Relaxed structures: MoWN2

In MoWN2, every Mo atom was replaced by Zr, Hf or Ta. Each began in the structure of MoWN2, and the atoms and the lattice relaxed within its symmetry.

HfWN2 (P3m1), unstable to distortion according to a learned potential, relaxed in PBE:
{"group": "P3m1", "cell": {"a": 2.949, "c": 23.475}, "sites": [["Hf", "1a", 0, 0, 0.1255], ["Hf", "1a", 0, 0, 0.3762], ["Hf", "1a", 0, 0, 0.748], ["Hf", "1a", 0, 0, 0.8749], ["N", "1b", "1/3", "2/3", 0.1908], ["N", "1b", "1/3", "2/3", 0.4419], ["N", "1b", "1/3", "2/3", 0.6823], ["N", "1b", "1/3", "2/3", 0.9402], ["N", "1c", "2/3", "1/3", 0.0602], ["N", "1c", "2/3", "1/3", 0.311], ["N", "1c", "2/3", "1/3", 0.5622], ["N", "1c", "2/3", "1/3", 0.8114], ["W", "1a", 0, 0, 0.0001], ["W", "1a", 0, 0, 0.2508], ["W", "1a", 0, 0, 0.5016], ["W", "1a", 0, 0, 0.623]]}

TaWN2 (P3m1), relaxed in PBE:
{"group": "P3m1", "cell": {"a": 2.882, "c": 23.413}, "sites": [["N", "1b", "1/3", "2/3", 0.189], ["N", "1b", "1/3", "2/3", 0.4389], ["N", "1b", "1/3", "2/3", 0.685], ["N", "1b", "1/3", "2/3", 0.9391], ["N", "1c", "2/3", "1/3", 0.062], ["N", "1c", "2/3", "1/3", 0.312], ["N", "1c", "2/3", "1/3", 0.562], ["N", "1c", "2/3", "1/3", 0.812], ["Ta", "1a", 0, 0, 0.1255], ["Ta", "1a", 0, 0, 0.3755], ["Ta", "1a", 0, 0, 0.7487], ["Ta", "1a", 0, 0, 0.8754], ["W", "1a", 0, 0, 0.0006], ["W", "1a", 0, 0, 0.2504], ["W", "1a", 0, 0, 0.5004], ["W", "1a", 0, 0, 0.6235]]}

TaWN2 (P3m1), held on the lattice of MoWN2, relaxed in PBE:
{"group": "P3m1", "cell": {"a": 2.857, "c": 22.947}, "sites": [["N", "1b", "1/3", "2/3", 0.189], ["N", "1b", "1/3", "2/3", 0.4389], ["N", "1b", "1/3", "2/3", 0.6851], ["N", "1b", "1/3", "2/3", 0.939], ["N", "1c", "2/3", "1/3", 0.0621], ["N", "1c", "2/3", "1/3", 0.3121], ["N", "1c", "2/3", "1/3", 0.562], ["N", "1c", "2/3", "1/3", 0.812], ["Ta", "1a", 0, 0, 0.1255], ["Ta", "1a", 0, 0, 0.3755], ["Ta", "1a", 0, 0, 0.7486], ["Ta", "1a", 0, 0, 0.8754], ["W", "1a", 0, 0, 0.0006], ["W", "1a", 0, 0, 0.2504], ["W", "1a", 0, 0, 0.5004], ["W", "1a", 0, 0, 0.6235]]}
